Relaxed structures: Cu2NiSnO4

The amount of Co in Cu2NiSnO4 was varied, by putting it in place of one Cu atom (site 2 of 2) in cells of 64, 32 and 16 atoms. In each cell the atoms and the lattice relaxed.

Cu2NiSnO4 (P2/m), spin-polarized, relaxed in HSE06 (our DFT code):
{"group": "P2/m", "cell": {"a": 5.368, "b": 3.166, "c": 6.053, "beta": 108.01}, "sites": [["Cu", "1a", 0, 0, 0], ["Cu", "1e", 0.5, 0.5, 0], ["Ni", "1f", 0, 0.5, 0.5], ["O", "2m", 0.1118, 0, 0.3222], ["O", "2n", 0.4, 0.5, 0.681], ["Sn", "1g", 0.5, 0, 0.5]]}

Cu2NiSnO4 (P2/m), spin-polarized, relaxed in OFR2 (VASP):
{"group": "P2/m", "cell": {"a": 5.311, "b": 3.157, "c": 6.036, "beta": 107.71}, "sites": [["Cu", "1a", 0, 0, 0], ["Cu", "1e", 0.5, 0.5, 0], ["Ni", "1f", 0, 0.5, 0.5], ["O", "2m", 0.1048, 0, 0.3205], ["O", "2n", 0.3938, 0.5, 0.6824], ["Sn", "1g", 0.5, 0, 0.5]]}

Cu2NiSnO4 (P2/m), spin-polarized, relaxed in PBE0 (VASP):
{"group": "P2/m", "cell": {"a": 5.368, "b": 3.164, "c": 6.064, "beta": 107.97}, "sites": [["Cu", "1a", 0, 0, 0], ["Cu", "1e", 0.5, 0.5, 0], ["Ni", "1f", 0, 0.5, 0.5], ["O", "2m", 0.1115, 0, 0.3223], ["O", "2n", 0.3997, 0.5, 0.681], ["Sn", "1g", 0.5, 0, 0.5]]}

Co substituting for Cu (site 2 of 2) in Cu2NiSnO4 (P2/m), 6.25% Co, spin-polarized, relaxed in HSE06 (our DFT code):
{"group": "C2/m", "cell": {"a": 13.476, "b": 12.67, "c": 10.739, "beta": 121.25}, "sites": [["Co", "2b", 0, 0.5, 0], ["Cu", "2a", 0, 0, 0], ["Cu", "2c", 0, 0, 0.5], ["Cu", "2d", 0, 0.5, 0.5], ["Cu", "4g", 0, 0.252, 0], ["Cu", "4h", 0, 0.2509, 0.5], ["Cu", "8j", 0, 0.125, 0.2498], ["Cu", "8j", 0.0001, 0.3758, 0.2489], ["Ni", "4e", 0.25, 0.25, 0], ["Ni", "4f", 0.25, 0.25, 0.5], ["Ni", "4i", 0.2497, 0, 0.0003], ["Ni", "4i", 0.2499, 0, 0.4999], ["O", "4i", 0.1593, 0, 0.1094], ["O", "4i", 0.1593, 0, 0.6095], ["O", "4i", 0.1595, 0.5, 0.6095], ["O", "4i", 0.16, 0.5, 0.1102], ["O", "8j", 0.1593, 0.2504, 0.6091], ["O", "8j", 0.1598, 0.2501, 0.1099], ["O", "8j", 0.161, 0.125, 0.3552], ["O", "8j", 0.1611, 0.1249, 0.8552], ["O", "8j", 0.1613, 0.3752, 0.8553], ["O", "8j", 0.1616, 0.375, 0.3554], ["Sn", "8j", 0.2492, 0.1255, 0.7491], ["Sn", "8j", 0.2499, 0.1249, 0.2499]]}

Co substituting for Cu (site 2 of 2) in Cu2NiSnO4 (P2/m), 6.25% Co, spin-polarized, relaxed in PBEsol (our DFT code):
{"group": "C2/m", "cell": {"a": 13.416, "b": 12.626, "c": 10.619, "beta": 121.26}, "sites": [["Co", "2b", 0, 0.5, 0], ["Cu", "2a", 0, 0, 0], ["Cu", "2c", 0, 0, 0.5], ["Cu", "2d", 0, 0.5, 0.5], ["Cu", "4g", 0, 0.2546, 0], ["Cu", "4h", 0, 0.2503, 0.5], ["Cu", "8j", 0, 0.3775, 0.7537], ["Cu", "8j", 0, 0.1244, 0.2502], ["Ni", "4e", 0.25, 0.25, 0], ["Ni", "4f", 0.25, 0.25, 0.5], ["Ni", "4i", 0.2495, 0.5, 0.9995], ["Ni", "4i", 0.25, 0.5, 0.4999], ["O", "4i", 0.1585, 0, 0.1051], ["O", "4i", 0.1585, 0, 0.605], ["O", "4i", 0.1586, 0.5, 0.105], ["O", "4i", 0.1587, 0.5, 0.6052], ["O", "8j", 0.1585, 0.2505, 0.6046], ["O", "8j", 0.1591, 0.2503, 0.1055], ["O", "8j", 0.16, 0.1248, 0.8577], ["O", "8j", 0.16, 0.125, 0.358], ["O", "8j", 0.1602, 0.3751, 0.8581], ["O", "8j", 0.1602, 0.3754, 0.3575], ["Sn", "8j", 0.2491, 0.1254, 0.7491], ["Sn", "8j", 0.2497, 0.1249, 0.2498]]}

Co substituting for Cu (site 2 of 2) in Cu2NiSnO4 (P2/m), 6.25% Co, spin-polarized, relaxed in r2SCAN (our DFT code):
{"group": "C2/m", "cell": {"a": 13.463, "b": 12.631, "c": 10.664, "beta": 121.15}, "sites": [["Co", "2b", 0, 0.5, 0], ["Cu", "2a", 0, 0, 0], ["Cu", "2c", 0, 0, 0.5], ["Cu", "2d", 0, 0.5, 0.5], ["Cu", "4g", 0, 0.2526, 0], ["Cu", "4h", 0, 0.2507, 0.5], ["Cu", "8j", 0, 0.376, 0.2483], ["Cu", "8j", 0.0001, 0.1249, 0.25], ["Ni", "4e", 0.25, 0.25, 0], ["Ni", "4f", 0.25, 0.25, 0.5], ["Ni", "4i", 0.2497, 0, 0.0002], ["Ni", "4i", 0.25, 0.5, 0.5], ["O", "4i", 0.1588, 0, 0.6075], ["O", "4i", 0.1588, 0, 0.1076], ["O", "4i", 0.159, 0.5, 0.6078], ["O", "4i", 0.1597, 0.5, 0.1085], ["O", "8j", 0.1587, 0.2505, 0.6072], ["O", "8j", 0.1593, 0.2502, 0.1081], ["O", "8j", 0.1601, 0.1249, 0.856], ["O", "8j", 0.1603, 0.125, 0.3562], ["O", "8j", 0.1605, 0.3752, 0.8563], ["O", "8j", 0.1606, 0.375, 0.3561], ["Sn", "8j", 0.249, 0.1254, 0.749], ["Sn", "8j", 0.2498, 0.1249, 0.2499]]}

Co substituting for Cu (site 2 of 2) in Cu2NiSnO4 (P2/m), 6.25% Co, spin-polarized, relaxed in PBE0 (our DFT code):
{"group": "C2/m", "cell": {"a": 13.468, "b": 12.667, "c": 10.735, "beta": 121.24}, "sites": [["Co", "2b", 0, 0.5, 0], ["Cu", "2a", 0, 0, 0], ["Cu", "2c", 0, 0, 0.5], ["Cu", "2d", 0, 0.5, 0.5], ["Cu", "4g", 0, 0.252, 0], ["Cu", "4h", 0, 0.2506, 0.5], ["Cu", "8j", 0, 0.125, 0.25], ["Cu", "8j", 0.0001, 0.3756, 0.2489], ["Ni", "4e", 0.25, 0.25, 0], ["Ni", "4f", 0.25, 0.25, 0.5], ["Ni", "4i", 0.2497, 0, 0.0003], ["Ni", "4i", 0.25, 0, 0.5], ["O", "4i", 0.1593, 0, 0.1095], ["O", "4i", 0.1594, 0, 0.6096], ["O", "4i", 0.1595, 0.5, 0.6096], ["O", "4i", 0.16, 0.5, 0.1102], ["O", "8j", 0.1593, 0.2504, 0.6092], ["O", "8j", 0.1598, 0.2501, 0.1099], ["O", "8j", 0.161, 0.1249, 0.8552], ["O", "8j", 0.1611, 0.125, 0.3553], ["O", "8j", 0.1613, 0.3751, 0.8554], ["O", "8j", 0.1615, 0.375, 0.3554], ["Sn", "8j", 0.2492, 0.1255, 0.7491], ["Sn", "8j", 0.2499, 0.1249, 0.2499]]}

Co substituting for Cu (site 2 of 2) in Cu2NiSnO4 (P2/m), 12.5% Co, spin-polarized, relaxed in HSE06 (our DFT code):
{"group": "C2/m", "cell": {"a": 10.74, "b": 12.674, "c": 6.738, "beta": 121.18}, "sites": [["Co", "2b", 0, 0.5, 0], ["Cu", "2a", 0, 0, 0], ["Cu", "4g", 0, 0.2522, 0], ["Cu", "8j", 0.2491, 0.3758, 0.0002], ["Ni", "2c", 0, 0, 0.5], ["Ni", "2d", 0, 0.5, 0.5], ["Ni", "4h", 0, 0.2502, 0.5], ["O", "4i", 0.1094, 0, 0.3187], ["O", "4i", 0.1105, 0.5, 0.3199], ["O", "8j", 0.1096, 0.2504, 0.3192], ["O", "8j", 0.1444, 0.1251, 0.6771], ["O", "8j", 0.1448, 0.3754, 0.6775], ["Sn", "8j", 0.2488, 0.1254, 0.4981]]}

Co substituting for Cu (site 2 of 2) in Cu2NiSnO4 (P2/m), 12.5% Co, spin-polarized, relaxed in PBEsol (our DFT code):
{"group": "C2/m", "cell": {"a": 10.62, "b": 12.627, "c": 6.707, "beta": 121.22}, "sites": [["Co", "2b", 0, 0.5, 0], ["Cu", "2a", 0, 0, 0], ["Cu", "4g", 0, 0.2568, 0], ["Cu", "8j", 0.2458, 0.3783, 0.0007], ["Ni", "2c", 0, 0, 0.5], ["Ni", "2d", 0, 0.5, 0.5], ["Ni", "4h", 0, 0.2502, 0.5], ["O", "4i", 0.1045, 0, 0.3163], ["O", "4i", 0.1056, 0.5, 0.3173], ["O", "8j", 0.1051, 0.251, 0.3177], ["O", "8j", 0.1421, 0.3754, 0.6803], ["O", "8j", 0.1423, 0.1247, 0.679], ["Sn", "8j", 0.2485, 0.1253, 0.4968]]}

Co substituting for Cu (site 2 of 2) in Cu2NiSnO4 (P2/m), 12.5% Co, spin-polarized, relaxed in r2SCAN (our DFT code):
{"group": "C2/m", "cell": {"a": 10.665, "b": 12.634, "c": 6.73, "beta": 121.07}, "sites": [["Co", "2b", 0, 0.5, 0], ["Cu", "2a", 0, 0, 0], ["Cu", "4g", 0, 0.2536, 0], ["Cu", "8j", 0.2484, 0.3762, 0.0006], ["Ni", "2c", 0, 0, 0.5], ["Ni", "2d", 0, 0.5, 0.5], ["Ni", "4h", 0, 0.2502, 0.5], ["O", "4i", 0.1073, 0, 0.3172], ["O", "4i", 0.109, 0.5, 0.3194], ["O", "8j", 0.1077, 0.2508, 0.3181], ["O", "8j", 0.1436, 0.1251, 0.6785], ["O", "8j", 0.1439, 0.3754, 0.6796], ["Sn", "8j", 0.2486, 0.1254, 0.4973]]}

Co substituting for Cu (site 2 of 2) in Cu2NiSnO4 (P2/m), 12.5% Co, spin-polarized, relaxed in PBE0 (our DFT code):
{"group": "C2/m", "cell": {"a": 10.737, "b": 12.672, "c": 6.735, "beta": 121.18}, "sites": [["Co", "2b", 0, 0.5, 0], ["Cu", "2a", 0, 0, 0], ["Cu", "4g", 0, 0.2524, 0], ["Cu", "8j", 0.249, 0.3757, 0.0003], ["Ni", "2c", 0, 0, 0.5], ["Ni", "2d", 0, 0.5, 0.5], ["Ni", "4h", 0, 0.2502, 0.5], ["O", "4i", 0.1094, 0, 0.3186], ["O", "4i", 0.1105, 0.5, 0.3199], ["O", "8j", 0.1096, 0.2505, 0.3192], ["O", "8j", 0.1444, 0.1251, 0.6771], ["O", "8j", 0.1447, 0.3754, 0.6776], ["Sn", "8j", 0.2488, 0.1254, 0.498]]}

Co substituting for Cu (site 2 of 2) in Cu2NiSnO4 (P2/m), 25% Co, spin-polarized, relaxed in HSE06 (our DFT code):
16
Lattice="-5.3707 3.1713 0.038 -5.3707 -3.1713 0.038 3.5159 0 5.7495" pbc="T T T"
Co -2.685 -1.586 0.019
Cu -5.371 0 0.038
Cu 0 0 0
Cu -2.685 1.586 0.019
O -2.742 -1.586 1.861
O -5.369 0.003 1.904
O 0.001 -0.003 1.866
O -2.748 1.586 1.868
Ni -0.927 -1.586 2.894
Sn -3.613 0 2.913
Sn 1.758 0 2.875
Ni -0.927 1.586 2.894
O -1.856 -0.003 3.922
O -4.477 -1.586 3.958
O -7.227 0.003 3.96
O -4.483 1.586 3.965

Co substituting for Cu (site 2 of 2) in Cu2NiSnO4 (P2/m), 25% Co, spin-polarized, relaxed in PBEsol (our DFT code):
16
Lattice="-5.3086 3.1578 0.0262 -5.3086 -3.1578 0.0262 3.4878 0 5.7253" pbc="T T T"
Co -2.654 -1.579 0.013
Cu -5.309 0 0.026
Cu 0 0 0
Cu -2.654 1.579 0.013
O -2.661 -1.579 1.827
O -0.029 0 1.841
O -2.67 1.579 1.842
O -5.338 0 1.868
Ni -0.91 -1.579 2.876
Sn -3.565 0 2.889
Sn 1.744 0 2.863
Ni -0.91 1.579 2.876
O -4.459 -1.579 3.936
O -7.1 0 3.936
O -1.792 0 3.91
O -4.469 1.579 3.951

Co substituting for Cu (site 2 of 2) in Cu2NiSnO4 (P2/m), 25% Co, spin-polarized, relaxed in r2SCAN (our DFT code):
16
Lattice="-5.333 3.1605 0.034 -5.333 -3.1605 0.034 3.4956 0 5.7528" pbc="T T T"
Co -2.667 -1.58 0.017
Cu -5.333 0 0.034
Cu 0 0 0
Cu -2.667 1.58 0.017
O -2.705 -1.58 1.855
O -5.345 0.002 1.889
O -0.012 -0.002 1.855
O -2.711 1.58 1.859
Ni -0.919 -1.58 2.893
Sn -3.585 0 2.91
Sn 1.748 0 2.876
Ni -0.919 1.58 2.893
O -1.825 -0.002 3.931
O -4.459 -1.58 3.962
O -7.158 0.002 3.965
O -4.465 1.58 3.966

Co substituting for Cu (site 2 of 2) in Cu2NiSnO4 (P2/m), 25% Co, spin-polarized, relaxed in PBE0 (our DFT code):
16
Lattice="-5.3696 3.1698 0.0378 -5.3696 -3.1698 0.0378 3.5154 0 5.7465" pbc="T T T"
Co -2.685 -1.585 0.019
Cu -5.37 0 0.038
Cu 0 0 0
Cu -2.685 1.585 0.019
O -2.742 -1.585 1.86
O -5.368 0.003 1.902
O 0.001 -0.003 1.865
O -2.747 1.585 1.866
Ni -0.927 -1.585 2.892
Sn -3.612 0 2.911
Sn 1.758 0 2.873
Ni -0.927 1.585 2.892
O -1.856 -0.003 3.92
O -4.477 -1.585 3.956
O -7.225 0.003 3.957
O -4.482 1.585 3.962
